Relaxed structures: Cu2ZnSnS4

In Cu2ZnSnS4, every Sn atom was replaced by Si, Ge or Pb. Each began in the structure of Cu2ZnSnS4, and the atoms and the lattice relaxed within its symmetry.

Cu2ZnPbS4 (I-42m), relaxed in PBEsol:
{"group": "I-42m", "cell": {"a": 5.47, "c": 10.784}, "sites": [["Cu", "4d", 0, 0.5, 0.25], ["Pb", "2b", 0, 0, 0.5], ["S", "8i", 0.2275, 0.2275, 0.859], ["Zn", "2a", 0, 0, 0]]}

Cu2ZnGeS4 (I-42m), held on the lattice of Cu2ZnSnS4, relaxed in r2SCAN:
{"group": "I-42m", "cell": {"a": 5.405, "c": 10.854}, "sites": [["Cu", "4d", 0, 0.5, 0.25], ["Ge", "2b", 0, 0, 0.5], ["S", "8i", 0.2408, 0.2408, 0.3738], ["Zn", "2a", 0, 0, 0]]}
